Relaxed structures: In2Si2O7

The amount of N in In2Si2O7 was varied, by putting it in place of one O atom (site 2 of 3) in cells of 33, 22 and 11 atoms. In each cell the atoms and the lattice relaxed.

N substituting for O (site 2 of 3) in In2Si2O7 (C2/m), 4.76% N, spin-polarized, relaxed in PBEsol (VASP):
{"group": "C2/m", "cell": {"a": 12.794, "b": 8.676, "c": 7.228, "beta": 93.89}, "sites": [["In", "4g", 0, 0.3076, 0], ["In", "8j", 0.1649, 0.1928, 0.6655], ["N", "2d", 0, 0.5, 0.5], ["O", "4i", 0.0564, 0.5, 0.1685], ["O", "4i", 0.1069, 0, 0.5012], ["O", "4i", 0.1671, 0, 0.1679], ["O", "4i", 0.2257, 0, 0.8325], ["O", "8j", 0.0055, 0.1561, 0.7717], ["O", "8j", 0.1604, 0.3441, 0.8965], ["O", "8j", 0.1768, 0.343, 0.4347], ["Si", "4i", 0.0628, 0, 0.2834], ["Si", "4i", 0.1087, 0.5, 0.383], ["Si", "4i", 0.2295, 0.5, 0.95]]}

N substituting for O (site 2 of 3) in In2Si2O7 (C2/m), 7.14% N, spin-polarized, relaxed in PBEsol (VASP):
{"group": "C2/m", "cell": {"a": 10.25, "b": 8.683, "c": 6.658, "beta": 115.43}, "sites": [["In", "8j", 0.2464, 0.1929, 0.7467], ["N", "2d", 0, 0.5, 0.5], ["O", "2a", 0, 0, 0], ["O", "4i", 0.1068, 0, 0.7132], ["O", "4i", 0.1095, 0.5, 0.2208], ["O", "8j", 0.1421, 0.1559, 0.3754], ["O", "8j", 0.144, 0.3438, 0.8874], ["Si", "4i", 0.0467, 0, 0.2657], ["Si", "4i", 0.0496, 0.5, 0.7748]]}

N substituting for O (site 2 of 3) in In2Si2O7 (C2/m), 14.3% N, spin-polarized, relaxed in PBEsol (VASP):
{"group": "C2/m", "cell": {"a": 6.67, "b": 8.725, "c": 4.8, "beta": 104.85}, "sites": [["In", "4g", 0, 0.3072, 0], ["N", "2c", 0, 0, 0.5], ["O", "4i", 0.1102, 0.5, 0.2856], ["O", "8j", 0.2405, 0.1549, 0.2084], ["Si", "4i", 0.2219, 0, 0.3965]]}
